Computed properties of Ti3Ir2NiInAl2 (Amm2)

The starting structure is a calculated one from the Open Quantum Materials Database.

How was it computed?
Our DFT code relaxed the cell in r2SCAN, with our DFT code's soft PAW datasets, plane waves to 500 eV, Gaussian smearing of 0.1 eV. A copy was also relaxed with the hybrid HSE06 (our DFT code), PBEsol (our DFT code) and the machine-learned potential SevenNet-l3i5.

Computing times, on virtual CPUs of a shared AMD EPYC server
Method | k-points | One run
r2SCAN (our DFT code) | 11×6×6 | 2.3 min on 1 CPU
r2SCAN (VASP) | 11×6×6 | not given
PBEsol (our DFT code) | 11×6×6 | 96 s on 1 CPU
r2SCAN (our DFT code, second run) | 11×6×6 | 77 s on 1 CPU
HSE06 (our DFT code) | 10×6×6 | 1.7 min on 8 CPUs
SevenNet-l3i5 | n/a | under 1 s on 1 CPU
One run is the wall time to compute the 9-atom cell from scratch, at fixed geometry with those k-points, plus any analysis of its bands, orbitals and charges, which differs between methods.

The properties listed below are for a state with no moment on Ni. HSE06 tends to make a metal's bands too wide and its moments too large, so a GGA is often nearer to measurement. The density of states is a broadened average over interpolated bands, and can be 20% or more from the value at the Fermi level itself.

What does the calculation predict?
Property | r2SCAN | HSE06 | PBEsol | SevenNet-l3i5
Formation energy (eV/atom) | −0.764 | −0.829 | −0.697 | −0.723
Volume per atom (Å³) | 15.30 | 15.17 | 15.06 | 15.32
Bulk modulus (GPa) | n/a | n/a | 176 | 153
Density of states at E_F (states/eV per atom) | 0.24 | 0.10 | 0.38 | n/a
Shear modulus (GPa) | n/a | n/a | 85 | 41
Debye temperature from elasticity (K) | n/a | n/a | 409 | 287
Highest phonon at Γ (cm⁻¹) | n/a | n/a | 355 | 345

It has no band gap in r2SCAN. It has none in HSE06 either.

What is known of its stability?
At 0 K, PBEsol finds an imaginary vibration in a supercell of 144 atoms, which may only come from too few k-points.

Where are the atoms?
The crystal is orthorhombic (Amm2). Its primitive cell in POSCAR format:
Ti3Ir2NiInAl2
1.0
3.045 0 0
0 6.2536 3.6149
0 -6.2536 3.6149
Al Ti Ni In Ir
2 3 1 1 2
Direct
0.5 0.8846 0.6162
0.5 0.6162 0.8846
0 0.0019 0.0019
0 0.6232 0.2237
0 0.2237 0.6232
0 0.6431 0.6431
0.5 0.3568 0.3568
0.5 0.2797 0.9392
0.5 0.9392 0.2797